Relaxed structures: Sr4As2O

The outermost plane of Sr on both faces of a (100) film of Sr4As2O was replaced by Ca, Ba or Pb. The film has 21 atoms in its cell. They relaxed, at the in-plane lattice that an earlier step gave it.

A (100) film of Sr4As2O, about 7 Å thick (on the ordered crystal's own axes), relaxed in PBE:
21
Lattice="16.4434 0 0 0 4.8722 0 0 0 17.8722" pbc="T T F"
Sr 0 0 6.31
Sr 8.222 0 6.258
O 0 2.436 6.5
As 6.007 2.436 6.696
As 10.437 2.436 6.696
Sr 3.057 2.436 6.87
Sr 13.386 2.436 6.87
As 2.219 0 8.936
Sr 5.641 0 8.936
O 8.222 0 8.936
Sr 10.802 0 8.936
As 14.224 0 8.936
Sr 0 2.436 8.936
Sr 8.222 2.436 8.936
Sr 3.057 2.436 11.003
Sr 13.386 2.436 11.003
As 6.007 2.436 11.176
As 10.437 2.436 11.176
O 0 2.436 11.372
Sr 0 0 11.562
Sr 8.222 0 11.614

A (100) film of Sr4As2O, about 7 Å thick (on the ordered crystal's own axes), with Ca for the outermost Sr, relaxed in PBE:
21
Lattice="16.4434 0 0 0 4.8722 0 0 0 18.3553" pbc="T T F"
Ca 8.222 0 6.745
Ca 0 0 6.779
O 0 2.436 6.758
As 6.023 2.436 6.98
As 10.421 2.436 6.98
Sr 3.026 2.436 7.054
Sr 13.418 2.436 7.054
As 2.178 0 9.178
Sr 5.587 0 9.178
O 8.222 0 9.178
Sr 10.856 0 9.178
As 14.265 0 9.178
Sr 0 2.436 9.178
Sr 8.222 2.436 9.178
Sr 3.026 2.436 11.301
Sr 13.418 2.436 11.301
As 6.023 2.436 11.376
As 10.421 2.436 11.376
Ca 0 0 11.576
Ca 8.222 0 11.61
O 0 2.436 11.598

A (100) film of Sr4As2O, about 7 Å thick (on the ordered crystal's own axes), with Ba for the outermost Sr, relaxed in PBE:
21
Lattice="16.4434 0 0 0 4.8722 0 0 0 18.3553" pbc="T T F"
Ba 0 0 6.218
Ba 8.222 0 6.267
O 0 2.436 6.74
As 5.983 2.436 6.934
As 10.461 2.436 6.934
Sr 3.064 2.436 7.174
Sr 13.379 2.436 7.174
As 2.244 0 9.178
Sr 5.676 0 9.178
O 8.222 0 9.178
Sr 10.767 0 9.178
As 14.2 0 9.178
Sr 0 2.436 9.178
Sr 8.222 2.436 9.178
Sr 3.064 2.436 11.181
Sr 13.379 2.436 11.181
As 5.983 2.436 11.421
As 10.461 2.436 11.421
O 0 2.436 11.616
Ba 0 0 12.137
Ba 8.222 0 12.088

A (100) film of Sr4As2O, about 7 Å thick (on the ordered crystal's own axes), with Pb for the outermost Sr, relaxed in PBE:
21
Lattice="16.4434 0 0 0 4.8722 0 0 0 18.3553" pbc="T T F"
Pb 0 0 6.47
Pb 8.222 0 6.682
O 0 2.436 6.795
Sr 2.677 2.436 6.961
Sr 13.767 2.436 6.961
As 5.86 2.436 7.161
As 10.583 2.436 7.161
As 2.079 0 9.178
Sr 5.466 0 9.178
O 8.222 0 9.178
Sr 10.977 0 9.178
As 14.364 0 9.178
Sr 0 2.436 9.178
Sr 8.222 2.436 9.178
As 5.86 2.436 11.195
As 10.583 2.436 11.195
Sr 2.677 2.436 11.394
Sr 13.767 2.436 11.394
O 0 2.436 11.561
Pb 8.222 0 11.674
Pb 0 0 11.885
